Relaxed structures: Cr3Al

The amount of In in Cr3Al was varied, by putting it in place of one Al atom in cells of 32 and 16 atoms. In each cell the atoms and the lattice relaxed.

Cr3Al (Pm-3n), relaxed in LDA (Quantum ESPRESSO):
{"group": "Pm-3n", "cell": {"a": 4.503}, "sites": [["Al", "2a", 0, 0, 0], ["Cr", "6c", 0, 0.5, 0.25]]}

Cr3Al (Pm-3n), relaxed in r2SCAN-L (VASP):
{"group": "Pm-3n", "cell": {"a": 4.556}, "sites": [["Al", "2a", 0, 0, 0], ["Cr", "6c", 0, 0.5, 0.25]]}

Cr3Al (Pm-3n), relaxed in SCAN (VASP):
{"group": "Pm-3n", "cell": {"a": 4.533}, "sites": [["Al", "2a", 0, 0, 0], ["Cr", "6c", 0, 0.5, 0.25]]}

Cr3Al (Pm-3n), relaxed in HSE06 (our DFT code):
{"group": "Pm-3n", "cell": {"a": 4.525}, "sites": [["Al", "2a", 0, 0, 0], ["Cr", "6c", 0, 0.5, 0.25]]}

In substituting for Al in Cr3Al (Pm-3n), 12.5% In, relaxed in r2SCAN (our DFT code):
{"group": "Im-3", "cell": {"a": 9.176}, "sites": [["Al", "6b", 0, 0, 0.5], ["Al", "8c", 0.25, 0.25, 0.25], ["Cr", "24g", 0, 0.2507, 0.3749], ["Cr", "24g", 0, 0.2566, 0.1281], ["In", "2a", 0, 0, 0]]}

In substituting for Al in Cr3Al (Pm-3n), 12.5% In, relaxed in PBEsol (our DFT code):
{"group": "Im-3", "cell": {"a": 9.139}, "sites": [["Al", "6b", 0, 0, 0.5], ["Al", "8c", 0.25, 0.25, 0.25], ["Cr", "24g", 0, 0.2506, 0.3749], ["Cr", "24g", 0, 0.2564, 0.1279], ["In", "2a", 0, 0, 0]]}

In substituting for Al in Cr3Al (Pm-3n), 12.5% In, relaxed in r2SCAN-L (VASP):
{"group": "Im-3", "cell": {"a": 9.166}, "sites": [["Al", "6b", 0, 0, 0.5], ["Al", "8c", 0.25, 0.25, 0.25], ["Cr", "24g", 0, 0.2506, 0.3747], ["Cr", "24g", 0, 0.2568, 0.1286], ["In", "2a", 0, 0, 0]]}

In substituting for Al in Cr3Al (Pm-3n), 12.5% In, relaxed in SCAN (VASP):
{"group": "Im-3", "cell": {"a": 9.119}, "sites": [["Al", "6b", 0, 0, 0.5], ["Al", "8c", 0.25, 0.25, 0.25], ["Cr", "24g", 0, 0.2507, 0.3738], ["Cr", "24g", 0, 0.2566, 0.1299], ["In", "2a", 0, 0, 0]]}

In substituting for Al in Cr3Al (Pm-3n), 12.5% In, relaxed in HSE06 (our DFT code):
{"group": "Im-3", "cell": {"a": 9.103}, "sites": [["Al", "6b", 0, 0, 0.5], ["Al", "8c", 0.25, 0.25, 0.25], ["Cr", "24g", 0, 0.2508, 0.3745], ["Cr", "24g", 0, 0.2566, 0.1293], ["In", "2a", 0, 0, 0]]}

In substituting for Al in Cr3Al (Pm-3n), 25% In, relaxed in r2SCAN (our DFT code):
{"group": "Fm-3", "cell": {"a": 9.229}, "sites": [["Al", "4b", 0, 0, 0.5], ["Al", "8c", 0.25, 0.25, 0.25], ["Cr", "48h", 0, 0.1295, 0.2558], ["In", "4a", 0, 0, 0]]}

In substituting for Al in Cr3Al (Pm-3n), 25% In, relaxed in PBEsol (our DFT code):
{"group": "Fm-3", "cell": {"a": 9.188}, "sites": [["Al", "4b", 0, 0, 0.5], ["Al", "8c", 0.25, 0.25, 0.25], ["Cr", "48h", 0, 0.1284, 0.2555], ["In", "4a", 0, 0, 0]]}

In substituting for Al in Cr3Al (Pm-3n), 25% In, relaxed in LDA (Quantum ESPRESSO):
{"group": "Fm-3", "cell": {"a": 9.103}, "sites": [["Al", "4b", 0, 0, 0.5], ["Al", "8c", 0.25, 0.25, 0.25], ["Cr", "48h", 0, 0.1285, 0.2555], ["In", "4a", 0, 0, 0]]}

In substituting for Al in Cr3Al (Pm-3n), 25% In, relaxed in r2SCAN-L (VASP):
{"group": "Fm-3", "cell": {"a": 9.224}, "sites": [["Al", "4b", 0, 0, 0.5], ["Al", "8c", 0.25, 0.25, 0.25], ["Cr", "48h", 0, 0.1304, 0.2559], ["In", "4a", 0, 0, 0]]}

In substituting for Al in Cr3Al (Pm-3n), 25% In, relaxed in SCAN (VASP):
{"group": "Fm-3", "cell": {"a": 9.204}, "sites": [["Al", "4b", 0, 0, 0.5], ["Al", "8c", 0.25, 0.25, 0.25], ["Cr", "48h", 0, 0.1368, 0.2559], ["In", "4a", 0, 0, 0]]}

In substituting for Al in Cr3Al (Pm-3n), 25% In, relaxed in HSE06 (our DFT code):
{"group": "Fm-3", "cell": {"a": 9.182}, "sites": [["Al", "4b", 0, 0, 0.5], ["Al", "8c", 0.25, 0.25, 0.25], ["Cr", "48h", 0, 0.1351, 0.2565], ["In", "4a", 0, 0, 0]]}
